Relaxed structures: NaBaHgBi

In NaBaHgBi, every Hg atom was replaced by Zn or Cd. Each began in the structure of NaBaHgBi, and the atoms and the lattice relaxed within its symmetry.

NaBaHgBi (F-43m), relaxed in AM05 (Quantum ESPRESSO):
{"group": "F-43m", "cell": {"a": 8.07}, "sites": [["Ba", "4b", 0, 0, 0.5], ["Bi", "4d", 0.25, 0.25, 0.75], ["Hg", "4c", 0.25, 0.25, 0.25], ["Na", "4a", 0, 0, 0]]}

NaBaHgBi (F-43m), relaxed in LAK (VASP):
{"group": "F-43m", "cell": {"a": 8.337}, "sites": [["Ba", "4b", 0, 0, 0.5], ["Bi", "4c", 0.25, 0.25, 0.25], ["Hg", "4d", 0.25, 0.25, 0.75], ["Na", "4a", 0, 0, 0]]}

NaBaHgBi (F-43m), relaxed in B3LYP (VASP):
{"group": "F-43m", "cell": {"a": 8.312}, "sites": [["Ba", "4b", 0, 0, 0.5], ["Bi", "4d", 0.25, 0.25, 0.75], ["Hg", "4c", 0.25, 0.25, 0.25], ["Na", "4a", 0, 0, 0]]}

NaBaZnBi (F-43m), relaxed in PBEsol (GPAW):
{"group": "F-43m", "cell": {"a": 7.943}, "sites": [["Ba", "4b", 0, 0, 0.5], ["Bi", "4c", 0.25, 0.25, 0.25], ["Na", "4a", 0, 0, 0], ["Zn", "4d", 0.25, 0.25, 0.75]]}

NaBaZnBi (F-43m), relaxed in r2SCAN (VASP):
{"group": "F-43m", "cell": {"a": 8.053}, "sites": [["Ba", "4b", 0, 0, 0.5], ["Bi", "4d", 0.25, 0.25, 0.75], ["Na", "4a", 0, 0, 0], ["Zn", "4c", 0.25, 0.25, 0.25]]}

NaBaZnBi (F-43m), relaxed in AM05 (Quantum ESPRESSO):
{"group": "F-43m", "cell": {"a": 7.971}, "sites": [["Ba", "4b", 0, 0, 0.5], ["Bi", "4c", 0.25, 0.25, 0.25], ["Na", "4a", 0, 0, 0], ["Zn", "4d", 0.25, 0.25, 0.75]]}

NaBaZnBi (F-43m), relaxed in LAK (VASP):
{"group": "F-43m", "cell": {"a": 8.236}, "sites": [["Ba", "4b", 0, 0, 0.5], ["Bi", "4d", 0.25, 0.25, 0.75], ["Na", "4a", 0, 0, 0], ["Zn", "4c", 0.25, 0.25, 0.25]]}

NaBaZnBi (F-43m), relaxed in B3LYP (VASP):
{"group": "F-43m", "cell": {"a": 8.228}, "sites": [["Ba", "4b", 0, 0, 0.5], ["Bi", "4c", 0.25, 0.25, 0.25], ["Na", "4a", 0, 0, 0], ["Zn", "4d", 0.25, 0.25, 0.75]]}

NaBaCdBi (F-43m), relaxed in PBEsol (GPAW) (doubtful: two programs disagree under PBEsol):
{"group": "F-43m", "cell": {"a": 8.046}, "sites": [["Ba", "4b", 0, 0, 0.5], ["Bi", "4d", 0.25, 0.25, 0.75], ["Cd", "4c", 0.25, 0.25, 0.25], ["Na", "4a", 0, 0, 0]]}

NaBaCdBi (F-43m), relaxed in r2SCAN (VASP) (doubtful: two programs disagree under PBEsol):
{"group": "F-43m", "cell": {"a": 8.167}, "sites": [["Ba", "4b", 0, 0, 0.5], ["Bi", "4c", 0.25, 0.25, 0.25], ["Cd", "4d", 0.25, 0.25, 0.75], ["Na", "4a", 0, 0, 0]]}

NaBaCdBi (F-43m), relaxed in AM05 (Quantum ESPRESSO):
{"group": "F-43m", "cell": {"a": 8.078}, "sites": [["Ba", "4b", 0, 0, 0.5], ["Bi", "4c", 0.25, 0.25, 0.25], ["Cd", "4d", 0.25, 0.25, 0.75], ["Na", "4a", 0, 0, 0]]}

NaBaCdBi (F-43m), relaxed in LAK (VASP):
{"group": "F-43m", "cell": {"a": 8.358}, "sites": [["Ba", "4b", 0, 0, 0.5], ["Bi", "4c", 0.25, 0.25, 0.25], ["Cd", "4d", 0.25, 0.25, 0.75], ["Na", "4a", 0, 0, 0]]}

NaBaCdBi (F-43m), relaxed in B3LYP (VASP):
{"group": "F-43m", "cell": {"a": 8.33}, "sites": [["Ba", "4b", 0, 0, 0.5], ["Bi", "4c", 0.25, 0.25, 0.25], ["Cd", "4d", 0.25, 0.25, 0.75], ["Na", "4a", 0, 0, 0]]}

NaBaZnBi (F-43m), held on the lattice of NaBaHgBi, relaxed in HSE06 (VASP):
{"group": "F-43m", "cell": {"a": 8.157}, "sites": [["Ba", "4b", 0, 0, 0.5], ["Bi", "4d", 0.25, 0.25, 0.75], ["Na", "4a", 0, 0, 0], ["Zn", "4c", 0.25, 0.25, 0.25]]}

NaBaZnBi (F-43m), held on the lattice of NaBaHgBi, relaxed in PBEsol (GPAW):
{"group": "F-43m", "cell": {"a": 8.029}, "sites": [["Ba", "4b", 0, 0, 0.5], ["Bi", "4c", 0.25, 0.25, 0.25], ["Na", "4a", 0, 0, 0], ["Zn", "4d", 0.25, 0.25, 0.75]]}

NaBaZnBi (F-43m), held on the lattice of NaBaHgBi, relaxed in r2SCAN (VASP):
{"group": "F-43m", "cell": {"a": 8.141}, "sites": [["Ba", "4b", 0, 0, 0.5], ["Bi", "4d", 0.25, 0.25, 0.75], ["Na", "4a", 0, 0, 0], ["Zn", "4c", 0.25, 0.25, 0.25]]}

NaBaZnBi (F-43m), held on the lattice of NaBaHgBi, relaxed in AM05 (Quantum ESPRESSO):
{"group": "F-43m", "cell": {"a": 8.07}, "sites": [["Ba", "4b", 0, 0, 0.5], ["Bi", "4c", 0.25, 0.25, 0.25], ["Na", "4a", 0, 0, 0], ["Zn", "4d", 0.25, 0.25, 0.75]]}

NaBaZnBi (F-43m), held on the lattice of NaBaHgBi, relaxed in LAK (VASP):
{"group": "F-43m", "cell": {"a": 8.338}, "sites": [["Ba", "4b", 0, 0, 0.5], ["Bi", "4d", 0.25, 0.25, 0.75], ["Na", "4a", 0, 0, 0], ["Zn", "4c", 0.25, 0.25, 0.25]]}

NaBaZnBi (F-43m), held on the lattice of NaBaHgBi, relaxed in B3LYP (VASP):
{"group": "F-43m", "cell": {"a": 8.312}, "sites": [["Ba", "4b", 0, 0, 0.5], ["Bi", "4c", 0.25, 0.25, 0.25], ["Na", "4a", 0, 0, 0], ["Zn", "4d", 0.25, 0.25, 0.75]]}
